Relaxed structures: Mn4ZnN3

The amount of Al in Mn4ZnN3 was varied, by putting it in place of one Zn atom in cells of 48 and 32 atoms. In each cell the atoms and the lattice relaxed.

Al substituting for Zn in Mn4ZnN3 (P63/mmc), 16.7% Al, spin-polarized, relaxed in PBEsol:
{"group": "P-62m", "cell": {"a": 4.874, "c": 21.893}, "sites": [["Al", "1a", 0, 0, 0], ["Mn", "2e", 0, 0, 0.195], ["Mn", "4h", "1/3", "2/3", 0.1949], ["Mn", "6i", 0, 0.3332, 0.3047], ["Mn", "6i", 0, 0.6667, 0.4042], ["Mn", "6i", 0, 0.6701, 0.0956], ["N", "2e", 0, 0, 0.3597], ["N", "4h", "1/3", "2/3", 0.3597], ["N", "6i", 0, 0.3344, 0.1403], ["N", "6i", 0, 0.6668, 0.25], ["Zn", "2c", "1/3", "2/3", 0], ["Zn", "3g", 0, 0.3333, 0.5]]}

Al substituting for Zn in Mn4ZnN3 (P63/mmc), 25% Al, spin-polarized, relaxed in PBEsol:
{"group": "P-6m2", "cell": {"a": 2.815, "c": 43.741}, "sites": [["Al", "1a", 0, 0, 0], ["Mn", "2g", 0, 0, 0.097], ["Mn", "2g", 0, 0, 0.4023], ["Mn", "2h", "1/3", "2/3", 0.1518], ["Mn", "2h", "1/3", "2/3", 0.3474], ["Mn", "2i", "2/3", "1/3", 0.0474], ["Mn", "2i", "2/3", "1/3", 0.2018], ["Mn", "2i", "2/3", "1/3", 0.2977], ["Mn", "2i", "2/3", "1/3", 0.4521], ["N", "2g", 0, 0, 0.1795], ["N", "2g", 0, 0, 0.3199], ["N", "2h", "1/3", "2/3", 0.0698], ["N", "2h", "1/3", "2/3", 0.4298], ["N", "2i", "2/3", "1/3", 0.1248], ["N", "2i", "2/3", "1/3", 0.3749], ["Zn", "1b", 0, 0, 0.5], ["Zn", "2h", "1/3", "2/3", 0.2497]]}
